Relaxed structures: Ti2GaC

In Ti2GaC, one C atom in 8 was replaced by F or Se. All runs used one cell of 32 atoms, in which the atoms and the lattice relaxed.

F substituting for C in Ti2GaC (P63/mmc), 1 in 8, relaxed in r2SCAN:
{"group": "P-3m1", "cell": {"a": 6.146, "c": 13.29}, "sites": [["C", "1b", 0, 0, 0.5], ["C", "3e", 0, 0.5, 0], ["C", "3f", 0, 0.5, 0.5], ["F", "1a", 0, 0, 0], ["Ga", "2d", "1/3", "2/3", 0.7476], ["Ga", "6i", 0.1647, 0.3295, 0.2499], ["Ti", "2d", "1/3", "2/3", 0.0871], ["Ti", "2d", "1/3", "2/3", 0.4136], ["Ti", "6i", 0.1666, 0.3332, 0.5857], ["Ti", "6i", 0.1756, 0.3512, 0.9105]]}

F substituting for C in Ti2GaC (P63/mmc), 1 in 8, relaxed in PBEsol:
{"group": "P-3m1", "cell": {"a": 6.098, "c": 13.224}, "sites": [["C", "1b", 0, 0, 0.5], ["C", "3e", 0, 0.5, 0], ["C", "3f", 0, 0.5, 0.5], ["F", "1a", 0, 0, 0], ["Ga", "2d", "1/3", "2/3", 0.7479], ["Ga", "6i", 0.1653, 0.3305, 0.25], ["Ti", "2d", "1/3", "2/3", 0.087], ["Ti", "2d", "1/3", "2/3", 0.4138], ["Ti", "6i", 0.1666, 0.3332, 0.5856], ["Ti", "6i", 0.1749, 0.3497, 0.9109]]}

F substituting for C in Ti2GaC (P63/mmc), 1 in 8, relaxed in r2SCAN+D3(BJ)-ATM:
{"group": "P-3m1", "cell": {"a": 6.124, "c": 13.247}, "sites": [["C", "1b", 0, 0, 0.5], ["C", "3e", 0, 0.5, 0], ["C", "3f", 0, 0.5, 0.5], ["F", "1a", 0, 0, 0], ["Ga", "2d", "1/3", "2/3", 0.7476], ["Ga", "6i", 0.1647, 0.3295, 0.25], ["Ti", "2d", "1/3", "2/3", 0.0874], ["Ti", "2d", "1/3", "2/3", 0.4133], ["Ti", "6i", 0.1666, 0.3332, 0.586], ["Ti", "6i", 0.1753, 0.3506, 0.9103]]}

F substituting for C in Ti2GaC (P63/mmc), 1 in 8, relaxed in HSE06:
{"group": "P-3m1", "cell": {"a": 6.12, "c": 13.29}, "sites": [["C", "1b", 0, 0, 0.5], ["C", "3e", 0, 0.5, 0], ["C", "3f", 0, 0.5, 0.5], ["F", "1a", 0, 0, 0], ["Ga", "2d", "1/3", "2/3", 0.7475], ["Ga", "6i", 0.165, 0.3299, 0.2499], ["Ti", "2d", "1/3", "2/3", 0.0861], ["Ti", "2d", "1/3", "2/3", 0.4144], ["Ti", "6i", 0.1666, 0.3332, 0.585], ["Ti", "6i", 0.1762, 0.3523, 0.9114]]}

Se substituting for C in Ti2GaC (P63/mmc), 1 in 8, relaxed in r2SCAN:
{"group": "P-3m1", "cell": {"a": 6.248, "c": 13.347}, "sites": [["C", "1b", 0, 0, 0.5], ["C", "3e", 0, 0.5, 0], ["C", "3f", 0, 0.5, 0.5], ["Ga", "2d", "1/3", "2/3", 0.7416], ["Ga", "6i", 0.1705, 0.341, 0.2517], ["Se", "1a", 0, 0, 0], ["Ti", "2d", "1/3", "2/3", 0.0854], ["Ti", "2d", "1/3", "2/3", 0.4163], ["Ti", "6i", 0.1661, 0.3323, 0.585], ["Ti", "6i", 0.1827, 0.3654, 0.906]]}

Se substituting for C in Ti2GaC (P63/mmc), 1 in 8, relaxed in PBEsol:
{"group": "P-3m1", "cell": {"a": 6.197, "c": 13.283}, "sites": [["C", "1b", 0, 0, 0.5], ["C", "3e", 0, 0.5, 0], ["C", "3f", 0, 0.5, 0.5], ["Ga", "2d", "1/3", "2/3", 0.7413], ["Ga", "6i", 0.1695, 0.339, 0.2517], ["Se", "1a", 0, 0, 0], ["Ti", "2d", "1/3", "2/3", 0.0855], ["Ti", "2d", "1/3", "2/3", 0.4162], ["Ti", "6i", 0.1662, 0.3324, 0.5847], ["Ti", "6i", 0.1826, 0.3653, 0.9062]]}

Se substituting for C in Ti2GaC (P63/mmc), 1 in 8, relaxed in r2SCAN+D3(BJ)-ATM:
{"group": "P-3m1", "cell": {"a": 6.225, "c": 13.299}, "sites": [["C", "1b", 0, 0, 0.5], ["C", "3e", 0, 0.5, 0], ["C", "3f", 0, 0.5, 0.5], ["Ga", "2d", "1/3", "2/3", 0.7415], ["Ga", "6i", 0.1705, 0.341, 0.2517], ["Se", "1a", 0, 0, 0], ["Ti", "2d", "1/3", "2/3", 0.0857], ["Ti", "2d", "1/3", "2/3", 0.416], ["Ti", "6i", 0.1661, 0.3322, 0.5853], ["Ti", "6i", 0.1825, 0.3651, 0.9056]]}

Se substituting for C in Ti2GaC (P63/mmc), 1 in 8, relaxed in HSE06:
{"group": "P-3m1", "cell": {"a": 6.216, "c": 13.355}, "sites": [["C", "1b", 0, 0, 0.5], ["C", "3e", 0, 0.5, 0], ["C", "3f", 0, 0.5, 0.5], ["Ga", "2d", "1/3", "2/3", 0.7418], ["Ga", "6i", 0.1691, 0.3382, 0.2516], ["Se", "1a", 0, 0, 0], ["Ti", "2d", "1/3", "2/3", 0.0849], ["Ti", "2d", "1/3", "2/3", 0.4167], ["Ti", "6i", 0.1663, 0.3325, 0.584], ["Ti", "6i", 0.1827, 0.3654, 0.9073]]}
